Relaxed structures from a DFT study of Zr on Ga's site in ZnInGaO4 (R3m); ordered model

They can include metastable forms, forms that only their symmetry keeps from distorting, and reference structures, such as a clean host or a free molecule. Many lattices were held, and may come from another functional.

A supercell with the defect (8 Ga, 9 In, 36 O, 9 Zn and 1 Zr atoms, charge +1), relaxed in r2SCAN:
63
Lattice="-4.9757 -8.6182 0 -9.9514 0 0 3.3171 -3.8303 -8.603" pbc="T T T"
Zn -9.948 -9.568 -8.598
Zn -3.309 -3.831 -8.597
Zn 3.31 -3.834 -8.597
O -3.311 -7.657 -8.175
O -8.29 -10.532 -8.043
O -4.971 -10.536 -8.034
O -1.662 -10.528 -8.036
O -6.635 -7.655 -8.034
O -0.001 -7.652 -8.036
O -4.974 -4.794 -8.036
O -1.651 -4.792 -8.036
O 1.651 -4.792 -8.036
Ga -11.58 -10.571 -6.067
Ga -5.008 -10.572 -6.064
Ga -8.29 -10.534 -6.076
O -3.319 -9.654 -6.086
O -9.952 -9.576 -6.091
O -6.634 -9.578 -6.098
Ga -9.906 -7.668 -6.068
Ga -6.682 -7.672 -6.064
Zr -3.317 -7.662 -6.101
O -8.294 -6.7 -6.072
O -5.042 -6.668 -6.087
O -1.594 -6.667 -6.088
Ga -8.296 -4.792 -6.073
Ga -4.992 -4.745 -6.067
Ga -1.641 -4.747 -6.067
O -6.643 -3.837 -6.09
O -3.316 -3.833 -6.092
O 0.004 -3.836 -6.072
O -9.975 -7.656 -4.118
O -6.617 -7.666 -4.119
O -8.293 -4.79 -4.127
O -4.971 -4.805 -4.124
O -1.665 -4.812 -4.118
O -6.646 -1.904 -4.124
O -3.312 -1.913 -4.132
O 0.006 -1.9 -4.119
O -3.313 -7.66 -4.033
In -9.948 -9.572 -3.063
In -8.296 -6.707 -3.065
In -9.955 -3.834 -3.065
In -6.634 -3.831 -3.061
In -3.311 -3.831 -3.063
In -13.269 -9.59 -2.982
In -6.635 -9.578 -3.041
In -11.592 -6.694 -2.955
In -4.987 -6.698 -2.983
O -11.596 -8.631 -1.962
O -8.293 -8.614 -1.992
O -4.982 -8.623 -1.96
O -9.928 -5.734 -1.97
O -6.648 -5.744 -2.003
O -3.32 -5.729 -1.963
O -8.297 -2.887 -2.002
O -4.969 -2.87 -2.023
O -1.654 -2.877 -1.992
Zn -6.639 -5.8 -0.064
Zn -8.343 -2.849 -0.064
Zn -4.918 -2.839 -0.084
Zn -8.289 -8.618 -0.027
Zn -9.944 -5.741 -0.001
Zn -1.657 -2.869 -0.027

A supercell with the defect (24 Ga, 25 In, 100 O, 25 Zn and 1 Zr atoms, charge +1), relaxed in r2SCAN:
175
Lattice="-8.2929 -4.7879 8.603 0 9.5758 8.603 -8.2929 4.7879 -8.603" pbc="T T T"
Ga -9.948 3.832 -6.083
Ga -6.638 3.832 -6.083
O -8.293 4.788 -6.095
Ga -8.293 6.699 -6.083
O -9.951 3.83 -4.13
O -6.634 3.83 -4.13
O -8.293 6.703 -4.13
In -9.956 1.914 -3.067
In -6.63 1.914 -3.067
In -11.613 4.785 -3.067
In -8.293 4.788 -3.067
In -4.973 4.785 -3.068
In -9.95 7.665 -3.067
In -6.636 7.665 -3.068
In -13.269 1.915 -3.041
In -3.317 1.915 -3.041
In -8.293 10.534 -3.041
O -11.603 2.877 -1.985
O -8.293 2.865 -2.016
O -4.983 2.877 -1.985
O -9.958 5.749 -2.016
O -6.628 5.749 -2.016
O -8.293 8.61 -1.985
Zn -8.293 2.808 -0.077
Zn -10.007 5.778 -0.077
Zn -6.578 5.778 -0.077
Zn -11.611 2.872 -0.019
Zn -4.975 2.872 -0.019
Zn -8.293 8.619 -0.019
O -8.293 4.788 0.43
O -13.264 1.918 0.556
O -9.949 1.916 0.568
O -6.637 1.916 0.568
O -3.321 1.918 0.556
O -11.608 4.79 0.568
O -4.978 4.79 0.568
O -9.952 7.658 0.568
O -6.633 7.658 0.568
O -8.293 10.528 0.556
Ga -11.622 -0.966 2.527
Ga -8.293 -0.966 2.534
Ga -4.964 -0.966 2.527
O -13.271 -0.001 2.512
O -9.961 -0.024 2.521
O -6.625 -0.024 2.521
O -3.314 -0.001 2.512
Ga -13.277 1.911 2.523
Ga -9.989 1.862 2.54
Ga -6.597 1.862 2.54
Ga -3.309 1.911 2.523
O -8.293 2.792 2.52
O -14.929 2.871 2.512
O -11.611 2.872 2.516
O -4.975 2.872 2.516
O -1.656 2.871 2.512
Ga -14.941 4.782 2.527
Ga -11.675 4.782 2.54
Zr -8.293 4.788 2.507
Ga -4.911 4.782 2.54
Ga -1.645 4.782 2.527
O -13.294 5.75 2.521
O -3.292 5.75 2.521
O -10.022 5.786 2.52
O -6.564 5.786 2.52
Ga -13.276 7.665 2.534
Ga -9.979 7.72 2.54
Ga -6.607 7.72 2.54
Ga -3.31 7.665 2.534
O -11.626 8.638 2.521
O -8.293 8.619 2.517
O -4.959 8.638 2.521
Ga -11.612 10.548 2.527
Ga -8.293 10.543 2.523
Ga -4.974 10.548 2.527
O -9.951 11.494 2.512
O -6.635 11.494 2.512
O -11.611 -0.962 4.481
O -8.293 -0.957 4.484
O -4.975 -0.962 4.481
O -13.262 1.919 4.474
O -9.939 1.923 4.49
O -6.646 1.923 4.49
O -3.324 1.919 4.474
O -14.932 4.789 4.481
O -11.597 4.794 4.49
O -4.989 4.794 4.49
O -1.654 4.789 4.481
O -9.951 7.646 4.49
O -6.635 7.646 4.49
O -13.268 7.66 4.484
O -3.318 7.66 4.484
O -11.613 10.536 4.481
O -8.293 10.525 4.474
O -4.972 10.536 4.481
O -8.293 4.788 4.576
In -8.293 -2.875 5.557
In -9.954 -0.008 5.558
In -6.632 -0.008 5.558
In -8.293 2.85 5.642
In -11.614 2.871 5.559
In -4.972 2.871 5.559
In -13.276 5.747 5.558
In -3.309 5.747 5.558
In -9.971 5.757 5.642
In -6.615 5.757 5.642
In -14.929 8.619 5.558
In -11.615 8.624 5.559
In -8.293 8.622 5.559
In -4.97 8.624 5.558
In -1.657 8.619 5.558
O -9.952 -1.918 6.619
O -6.634 -1.918 6.619
O -8.293 0.935 6.636
O -11.613 0.955 6.616
O -4.973 0.955 6.616
O -13.272 3.829 6.616
O -9.965 3.822 6.646
O -6.621 3.822 6.646
O -3.313 3.829 6.616
O -14.93 6.704 6.619
O -11.629 6.714 6.636
O -8.293 6.719 6.646
O -4.956 6.714 6.636
O -1.656 6.704 6.619
O -13.271 9.578 6.619
O -9.953 9.58 6.616
O -6.633 9.579 6.616
O -3.315 9.577 6.619
Zn -9.951 -1.919 8.589
Zn -6.635 -1.919 8.589
Zn -8.293 0.948 8.61
Zn -11.601 0.957 8.586
Zn -4.985 0.957 8.586
Zn -13.265 3.839 8.586
Zn -9.958 3.827 8.623
Zn -6.628 3.827 8.623
Zn -3.321 3.839 8.586
Zn -14.93 6.706 8.589
Zn -11.619 6.708 8.61
Zn -8.293 6.711 8.623
Zn -4.967 6.708 8.61
Zn -1.656 6.706 8.589
Zn -13.272 9.577 8.589
Zn -9.957 9.568 8.586
Zn -6.629 9.568 8.586
Zn -3.314 9.577 8.589
O -8.293 -2.873 9.155
O -9.955 -0.006 9.159
O -6.63 -0.006 9.159
O -11.622 2.866 9.167
O -8.293 2.867 9.16
O -4.964 2.866 9.167
O -13.276 5.745 9.159
O -9.956 5.748 9.16
O -6.629 5.748 9.16
O -3.31 5.745 9.159
O -14.928 8.619 9.155
O -11.614 8.625 9.159
O -8.293 8.632 9.167
O -4.972 8.625 9.159
O -1.658 8.619 9.155
O -8.293 0.958 11.108
Ga -8.293 2.872 11.135
O -9.949 3.832 11.108
O -6.637 3.832 11.108
Ga -9.952 5.746 11.135
Ga -6.633 5.746 11.135
O -11.61 6.703 11.108
O -8.293 6.7 11.108
O -4.976 6.703 11.108
O -8.293 2.871 13.084
O -9.953 5.746 13.084
O -6.633 5.746 13.084
O -8.293 4.788 15.22
Zn -8.293 4.788 17.191

A supercell with the defect (8 Ga, 9 In, 36 O, 9 Zn and 1 Zr atoms, charge +1), relaxed in HSE06:
63
Lattice="-4.9688 -8.6062 0 -9.9376 0 0 3.3125 -3.825 -8.6122" pbc="T T T"
O -3.308 -7.647 -8.165
O -8.28 -10.516 -8.042
O -4.965 -10.521 -8.034
O -1.661 -10.513 -8.036
O -6.626 -7.644 -8.034
O -0.002 -7.641 -8.037
O -4.968 -4.786 -8.036
O -1.651 -4.786 -8.037
O 1.649 -4.784 -8.035
Ga -11.565 -10.557 -6.069
Ga -5.001 -10.557 -6.066
Ga -8.28 -10.518 -6.078
O -9.939 -9.562 -6.09
O -6.625 -9.563 -6.094
O -3.315 -9.636 -6.087
Ga -9.892 -7.656 -6.07
Ga -6.674 -7.66 -6.066
Zr -3.312 -7.651 -6.1
O -8.283 -6.691 -6.073
O -5.033 -6.66 -6.087
O -1.595 -6.659 -6.088
Ga -8.285 -4.784 -6.075
Ga -4.987 -4.738 -6.069
Ga -1.639 -4.739 -6.07
O -6.633 -3.83 -6.086
O -3.312 -3.827 -6.09
O 0.002 -3.829 -6.073
O -6.61 -7.653 -4.12
O -9.959 -7.645 -4.119
O -8.283 -4.783 -4.128
O -4.965 -4.798 -4.125
O -1.662 -4.803 -4.12
O -6.637 -1.901 -4.125
O -3.309 -1.91 -4.133
O 0.005 -1.898 -4.12
O -3.309 -7.649 -4.04
In -9.935 -9.558 -3.07
In -6.626 -9.563 -3.051
In -8.285 -6.697 -3.071
In -9.942 -3.827 -3.071
In -6.625 -3.825 -3.071
In -3.307 -3.825 -3.07
In -13.25 -9.577 -2.992
In -11.576 -6.684 -2.967
In -4.981 -6.687 -2.992
O -11.582 -8.616 -1.977
O -8.281 -8.602 -2.005
O -4.974 -8.61 -1.975
O -9.917 -5.725 -1.984
O -6.637 -5.735 -2.014
O -3.315 -5.722 -1.978
O -8.285 -2.881 -2.014
O -4.963 -2.865 -2.034
O -1.652 -2.871 -2.005
Zn -6.631 -5.791 -0.068
Zn -8.331 -2.845 -0.068
Zn -4.915 -2.836 -0.088
Zn -8.279 -8.606 -0.03
Zn -9.932 -5.733 -0.006
Zn -3.31 -5.73 -0.001
Zn -1.656 -2.865 -0.031
Zn -6.618 0.001 0
Zn -0.008 -0.003 0

A supercell with the defect (8 Ga, 9 In, 36 O, 9 Zn and 1 Zr atoms, charge +1), relaxed in PBEsol:
63
Lattice="-4.9748 -8.6167 0 -9.9497 0 0 3.3166 -3.8296 -8.5971" pbc="T T T"
Zn 0.002 -9.565 -8.592
Zn -3.309 -3.83 -8.591
Zn 3.309 -3.832 -8.591
O -3.311 -7.655 -8.173
O -8.29 -10.529 -8.041
O -4.969 -10.533 -8.03
O -1.664 -10.525 -8.032
O -6.632 -7.652 -8.03
O -0.003 -7.649 -8.032
O -4.974 -4.794 -8.032
O -1.652 -4.793 -8.032
O 1.65 -4.791 -8.032
Ga -11.579 -10.569 -6.062
Ga -5.007 -10.569 -6.059
Ga -8.289 -10.531 -6.072
O -9.95 -9.574 -6.089
O -6.634 -9.576 -6.096
O -3.318 -9.648 -6.078
Ga -9.905 -7.666 -6.062
Ga -6.681 -7.67 -6.059
Zr -3.317 -7.661 -6.098
O -8.293 -6.699 -6.068
O -5.038 -6.668 -6.079
O -1.598 -6.668 -6.081
Ga -8.295 -4.79 -6.068
Ga -4.992 -4.744 -6.062
Ga -1.642 -4.746 -6.062
O -6.642 -3.836 -6.086
O -3.316 -3.831 -6.089
O 0.002 -3.834 -6.069
O -9.974 -7.654 -4.112
O -6.617 -7.663 -4.113
O -8.293 -4.788 -4.122
O -4.971 -4.804 -4.119
O -1.665 -4.811 -4.112
O -6.646 -1.903 -4.119
O -3.312 -1.912 -4.127
O 0.005 -1.899 -4.113
O -3.313 -7.658 -4.031
In -9.947 -9.57 -3.059
In -8.296 -6.706 -3.061
In -9.955 -3.832 -3.061
In -6.633 -3.83 -3.059
In -3.311 -3.83 -3.059
In -13.267 -9.586 -2.981
In -6.634 -9.575 -3.037
In -11.592 -6.693 -2.952
In -4.985 -6.697 -2.981
O -11.595 -8.629 -1.96
O -8.292 -8.612 -1.989
O -4.982 -8.621 -1.958
O -9.927 -5.732 -1.967
O -6.647 -5.742 -2.002
O -3.32 -5.726 -1.961
O -8.296 -2.886 -2.001
O -4.968 -2.869 -2.021
O -1.655 -2.876 -1.989
Zn -6.638 -5.795 -0.064
Zn -8.339 -2.849 -0.064
Zn -4.921 -2.84 -0.084
Zn -8.289 -8.615 -0.025
Zn -9.943 -5.739 0
Zn -1.657 -2.868 -0.026
